Hf2ZrTi3In2 (Fmmm)

Hf2ZrTi3In2 was derived from HfTi2In (P4/mmm) by replacing 25% of the Ti by Zr in an ordered pattern.

Method
Structure relaxed by r2SCAN in the program VASP. Relaxed separately: PBEsol (GPAW), the machine-learned potential PET-OMat-S and BEEF-vdW (VASP).

Computing times, on virtual CPUs of a shared Intel Xeon server
Method | k-points | One run
r2SCAN (VASP) | 9×9×9 | not given
PBEsol (GPAW) | 9×9×9 | 3.2 min on 8 CPUs
BEEF-vdW (VASP) | 9×9×9 | not given
PET-OMat-S | n/a | under 1 s on 1 CPU
One run is the wall time to compute the 8-atom cell from scratch, at fixed geometry with those k-points, plus any analysis of its bands, orbitals and charges, which differs between methods.

BEEF-vdW is a GGA with nonlocal correlation for dispersion forces, fitted with surface chemistry in mind. The density of states is a broadened average over interpolated bands, and can be 20% or more from the value at the Fermi level itself.

Structure
The crystal is orthorhombic (Fmmm). Its primitive cell in POSCAR format:
Hf2ZrTi3In2
1.0
4.3005 0 4.286
0 4.3155 4.286
-4.3005 0 4.286
Zr Ti In Hf
1 3 2 2
Direct
0 0.5 0
0.5 0.5 0.5
0.5 0 0
0 0 0.5
0 0.5 0.5
0.5 0.5 0
0 0 0
0.5 0 0.5

Properties
Formation energy (eV/atom): r2SCAN gives −0.168, PBEsol gives −0.180, PET-OMat-S gives −0.124, BEEF-vdW gives −0.091
Volume per atom (Å³): r2SCAN gives 19.89, PBEsol gives 19.22, PET-OMat-S gives 20.09, BEEF-vdW gives 20.18
Bulk modulus (GPa): PET-OMat-S gives 93
Density of states within 0.4 eV of E_F (states/eV per atom): r2SCAN gives 1.06, PBEsol gives 1.10, BEEF-vdW gives 1.19

It has no band gap in r2SCAN.

Stability
At 0 K, PET-OMat-S finds no imaginary vibration in a supercell of 64 atoms. Its r2SCAN energy of mixing from HfTi2In and HfZr2In in the P4/mmm structure is +16 meV/atom.